Relaxed structures: BaMoS3

Films of BaMoS3 with (10-10) faces were cut to different thicknesses. Each has the bulk's composition, and bare surfaces. Indices refer to the conventional cell of the ordered crystal (P63/mmc). The in-plane lattice was held at the bulk's, and all atoms relaxed.

The (10-10) surface of BaMoS3 (P63/mmc), 5.8 Å film, spin-polarized, relaxed in PBEsol (Quantum ESPRESSO):
10
Lattice="5.7533 0 0 0 6.6293 0 0 0 16.9009" pbc="T T F"
S 4.315 3.315 6.517
Ba 4.315 0 6.885
S 1.438 1.64 7.41
S 1.438 4.989 7.41
Mo 0 3.315 8.45
Mo 2.877 3.315 8.45
S 4.315 1.64 9.491
S 4.315 4.989 9.491
Ba 1.438 0 10.015
S 1.438 3.315 10.384

The (10-10) surface of BaMoS3 (P63/mmc), 11.5 Å film, spin-polarized, relaxed in PBEsol (Quantum ESPRESSO):
20
Lattice="5.7533 0 0 0 6.6293 0 0 0 22.6521" pbc="T T F"
S 4.315 3.315 6.487
Ba 4.315 0 6.903
S 1.438 1.608 7.423
S 1.438 5.022 7.423
Mo 0.035 3.315 8.396
Mo 2.842 3.315 8.396
S 4.315 1.667 9.446
S 4.315 4.962 9.446
Ba 1.438 0 10.376
S 1.438 3.315 10.374
S 4.315 0 12.278
Ba 4.315 3.315 12.276
S 1.438 1.647 13.206
S 1.438 4.982 13.206
Mo 2.911 0 14.256
Mo 5.719 0 14.256
S 4.315 1.707 15.229
S 4.315 4.922 15.229
Ba 1.438 3.315 15.749
S 1.438 0 16.165

The (10-10) surface of BaMoS3 (P63/mmc), 17.3 Å film, spin-polarized, relaxed in PBEsol (Quantum ESPRESSO):
30
Lattice="5.7533 0 0 0 6.6293 0 0 0 28.4033" pbc="T T F"
S 4.315 3.315 6.491
Ba 4.315 0 6.909
S 1.438 1.608 7.427
S 1.438 5.021 7.427
Mo 0.034 3.315 8.402
Mo 2.842 3.315 8.402
S 4.315 1.667 9.448
S 4.315 4.962 9.448
Ba 1.438 0 10.385
S 1.438 3.315 10.379
S 4.315 0 12.254
Ba 4.315 3.315 12.29
S 1.438 1.685 13.223
S 1.438 4.944 13.223
Mo 0 0 14.202
Mo 2.877 0 14.202
S 4.315 1.685 15.18
S 4.315 4.944 15.18
S 1.438 0 16.149
Ba 1.438 3.315 16.113
Ba 4.315 0 18.019
S 4.315 3.315 18.024
S 1.438 1.667 18.955
S 1.438 4.962 18.955
Mo 2.911 3.315 20.001
Mo 5.719 3.315 20.001
S 4.315 1.608 20.977
S 4.315 5.021 20.977
Ba 1.438 0 21.495
S 1.438 3.315 21.912
